Relaxed structures: NaAlSiS4

In NaAlSiS4, every S atom was replaced by O, Se or Te. Each began in the structure of NaAlSiS4, and the atoms and the lattice relaxed within its symmetry.

NaAlSiS4 (I-4), relaxed in vdW-DF2 (VASP):
{"group": "I-4", "cell": {"a": 6.168, "c": 9.038}, "sites": [["Al", "2b", 0, 0, 0.5], ["Na", "2a", 0, 0, 0], ["S", "8g", 0.1876, 0.2528, 0.6357], ["Si", "2d", 0, 0.5, 0.75]]}

NaAlSiS4 (I-4), relaxed in rSCAN (VASP):
{"group": "I-4", "cell": {"a": 6.129, "c": 8.714}, "sites": [["Al", "2b", 0, 0, 0.5], ["Na", "2a", 0, 0, 0], ["S", "8g", 0.1836, 0.2539, 0.6355], ["Si", "2d", 0, 0.5, 0.75]]}

NaAlSiS4 (I-4), relaxed in vdW-DF-C09 (SIESTA):
{"group": "I-4", "cell": {"a": 6.145, "c": 8.416}, "sites": [["Al", "2b", 0, 0, 0.5], ["Na", "2a", 0, 0, 0], ["S", "8g", 0.197, 0.246, 0.6429], ["Si", "2d", 0, 0.5, 0.75]]}

NaAlSiO4 (I-4), relaxed in HSE06 (VASP):
{"group": "I-4", "cell": {"a": 5.007, "c": 7.524}, "sites": [["Al", "2b", 0, 0, 0.5], ["Na", "2a", 0, 0, 0], ["O", "8g", 0.1252, 0.2647, 0.6275], ["Si", "2d", 0, 0.5, 0.75]]}

NaAlSiO4 (I-4), relaxed in vdW-DF2 (VASP):
{"group": "I-4", "cell": {"a": 5.044, "c": 7.624}, "sites": [["Al", "2b", 0, 0, 0.5], ["Na", "2a", 0, 0, 0], ["O", "8g", 0.1305, 0.2652, 0.6273], ["Si", "2d", 0, 0.5, 0.75]]}

NaAlSiO4 (I-4), relaxed in rSCAN (VASP):
{"group": "I-4", "cell": {"a": 4.97, "c": 7.468}, "sites": [["Al", "2b", 0, 0, 0.5], ["Na", "2a", 0, 0, 0], ["O", "8g", 0.1308, 0.2648, 0.6274], ["Si", "2d", 0, 0.5, 0.75]]}

NaAlSiSe4 (I-4), relaxed in HSE06 (VASP):
{"group": "I-4", "cell": {"a": 6.457, "c": 9.243}, "sites": [["Al", "2b", 0, 0, 0.5], ["Na", "2a", 0, 0, 0], ["Se", "8g", 0.1906, 0.2502, 0.6376], ["Si", "2d", 0, 0.5, 0.75]]}

NaAlSiSe4 (I-4), relaxed in PBEsol (VASP):
{"group": "I-4", "cell": {"a": 6.458, "c": 9.002}, "sites": [["Al", "2b", 0, 0, 0.5], ["Na", "2a", 0, 0, 0], ["Se", "8g", 0.1965, 0.2467, 0.6408], ["Si", "2d", 0, 0.5, 0.75]]}

NaAlSiSe4 (I-4), relaxed in r2SCAN (VASP):
{"group": "I-4", "cell": {"a": 6.457, "c": 9.159}, "sites": [["Al", "2b", 0, 0, 0.5], ["Na", "2a", 0, 0, 0], ["Se", "8g", 0.1927, 0.2496, 0.6376], ["Si", "2d", 0, 0.5, 0.75]]}

NaAlSiSe4 (I-4), relaxed in vdW-DF2 (VASP):
{"group": "I-4", "cell": {"a": 6.51, "c": 9.633}, "sites": [["Al", "2b", 0, 0, 0.5], ["Na", "2a", 0, 0, 0], ["Se", "8g", 0.1992, 0.247, 0.6381], ["Si", "2d", 0, 0.5, 0.75]]}

NaAlSiSe4 (I-4), relaxed in rSCAN (VASP):
{"group": "I-4", "cell": {"a": 6.452, "c": 9.166}, "sites": [["Al", "2b", 0, 0, 0.5], ["Na", "2a", 0, 0, 0], ["Se", "8g", 0.1927, 0.2496, 0.6375], ["Si", "2d", 0, 0.5, 0.75]]}

NaAlSiTe4 (I-4), relaxed in PBEsol (VASP):
{"group": "I-4", "cell": {"a": 6.994, "c": 9.692}, "sites": [["Al", "2b", 0, 0, 0.5], ["Na", "2a", 0, 0, 0], ["Si", "2d", 0, 0.5, 0.75], ["Te", "8g", 0.2055, 0.2422, 0.6432]]}

NaAlSiTe4 (I-4), relaxed in r2SCAN (VASP):
{"group": "I-4", "cell": {"a": 7.025, "c": 9.949}, "sites": [["Al", "2b", 0, 0, 0.5], ["Na", "2a", 0, 0, 0], ["Si", "2d", 0, 0.5, 0.75], ["Te", "8g", 0.2008, 0.246, 0.6388]]}

NaAlSiTe4 (I-4), relaxed in vdW-DF2 (VASP):
{"group": "I-4", "cell": {"a": 7.045, "c": 10.621}, "sites": [["Al", "2b", 0, 0, 0.5], ["Na", "2a", 0, 0, 0], ["Si", "2d", 0, 0.5, 0.75], ["Te", "8g", 0.2088, 0.2429, 0.6391]]}

NaAlSiTe4 (I-4), relaxed in rSCAN (VASP):
{"group": "I-4", "cell": {"a": 7.027, "c": 9.977}, "sites": [["Al", "2b", 0, 0, 0.5], ["Na", "2a", 0, 0, 0], ["Si", "2d", 0, 0.5, 0.75], ["Te", "8g", 0.2005, 0.2461, 0.6387]]}

NaAlSiTe4 (I-4), relaxed in vdW-DF-C09 (SIESTA):
{"group": "I-4", "cell": {"a": 6.99, "c": 9.552}, "sites": [["Al", "2b", 0, 0, 0.5], ["Na", "2a", 0, 0, 0], ["Si", "2d", 0, 0.5, 0.75], ["Te", "8g", 0.2137, 0.2379, 0.6461]]}

NaAlSiSe4 (I-4), held on the lattice of NaAlSiS4, relaxed in HSE06 (VASP):
{"group": "I-4", "cell": {"a": 6.14, "c": 8.798}, "sites": [["Al", "2b", 0, 0, 0.5], ["Na", "2a", 0, 0, 0], ["Se", "8g", 0.2124, 0.2387, 0.6466], ["Si", "2d", 0, 0.5, 0.75]]}

NaAlSiSe4 (I-4), held on the lattice of NaAlSiS4, relaxed in PBEsol (VASP):
{"group": "I-4", "cell": {"a": 6.143, "c": 8.608}, "sites": [["Al", "2b", 0, 0, 0.5], ["Na", "2a", 0, 0, 0], ["Se", "8g", 0.218, 0.2344, 0.6509], ["Si", "2d", 0, 0.5, 0.75]]}

NaAlSiSe4 (I-4), held on the lattice of NaAlSiS4, relaxed in r2SCAN (VASP):
{"group": "I-4", "cell": {"a": 6.139, "c": 8.721}, "sites": [["Al", "2b", 0, 0, 0.5], ["Na", "2a", 0, 0, 0], ["Se", "8g", 0.2142, 0.238, 0.6466], ["Si", "2d", 0, 0.5, 0.75]]}

NaAlSiSe4 (I-4), held on the lattice of NaAlSiS4, relaxed in vdW-DF2 (VASP):
{"group": "I-4", "cell": {"a": 6.168, "c": 9.037}, "sites": [["Al", "2b", 0, 0, 0.5], ["Na", "2a", 0, 0, 0], ["Se", "8g", 0.2208, 0.235, 0.6466], ["Si", "2d", 0, 0.5, 0.75]]}

NaAlSiSe4 (I-4), held on the lattice of NaAlSiS4, relaxed in rSCAN (VASP):
{"group": "I-4", "cell": {"a": 6.129, "c": 8.715}, "sites": [["Al", "2b", 0, 0, 0.5], ["Na", "2a", 0, 0, 0], ["Se", "8g", 0.2146, 0.2378, 0.6467], ["Si", "2d", 0, 0.5, 0.75]]}
